Crystal record: VPdPt (Pmmm)

This crystal was modelled from VPt2 (Immm) by making a 1 + 1 superlattice of Pt and Pd (010) planes.

How was it computed?
Our DFT code relaxed the cell in r2SCAN, with our DFT code's soft PAW datasets, plane waves to 500 eV, Gaussian smearing of 0.1 eV. A copy was also relaxed with the hybrid HSE06 (our DFT code), PBEsol (our DFT code) and the hybrid HSEsol+SOC (our DFT code).

Computing times, on virtual CPUs of a shared AMD EPYC server
Method | k-points | One run
r2SCAN (our DFT code) | 14×10×5 | 82 s on 1 CPU
r2SCAN (VASP) | 14×10×5 | not given
PBEsol (our DFT code) | 14×10×5 | 51 s on 1 CPU
rSCAN (VASP) | 14×10×5 | not given
HSE06 (our DFT code) | 13×10×5 | 64 s on 8 CPUs
HSEsol+SOC (our DFT code) | 13×10×5 | 5 min on 16 CPUs
One run is the wall time to compute the 6-atom cell from scratch, at fixed geometry with those k-points, plus any analysis of its bands, orbitals and charges, which differs between methods.

HSE06 tends to make a metal's bands too wide and its moments too large, so a GGA is often nearer to measurement. HSEsol+SOC tends to make a metal's bands too wide and its moments too large, so a GGA is often nearer to measurement. HSEsol is HSE06's screened hybrid on PBEsol in place of PBE. The density of states is a broadened average over interpolated bands, and can be 20% or more from the value at the Fermi level itself.

Where are the atoms?
data_VPdPt
_symmetry_space_group_name_H-M 'Pmmm'
_symmetry_Int_Tables_number 47
_cell_length_a 2.719
_cell_length_b 3.784
_cell_length_c 8.307
_cell_angle_alpha 90
_cell_angle_beta 90
_cell_angle_gamma 90
loop_
_atom_site_label
_atom_site_fract_x
_atom_site_fract_y
_atom_site_fract_z
V1 0 0 0
V2 0.5 0.5 0.5
Pd1 0 0 0.3404
Pt1 0.5 0.5 0.1634

What does the calculation predict?
Property | r2SCAN | HSE06 | PBEsol | HSEsol+SOC
Formation energy (eV/atom) | −0.456 | −0.502 | −0.454 | n/a
Volume per atom (Å³) | 14.24 | 14.08 | 14.00 | 13.73
Bulk modulus (GPa) | 242 | 248 | 252 | n/a
Density of states within 0.4 eV of E_F (states/eV per atom) | 0.73 | 0.55 | 0.76 | 0.53
Shear modulus (GPa) | 101 | 98 | 112 | n/a
Debye temperature from elasticity (K) | 373 | 368 | 392 | n/a

It has no band gap in r2SCAN. It has none in HSE06 or HSEsol+SOC either.

What is known of its stability?
At 0 K, PBEsol finds no imaginary vibration at the zone centre.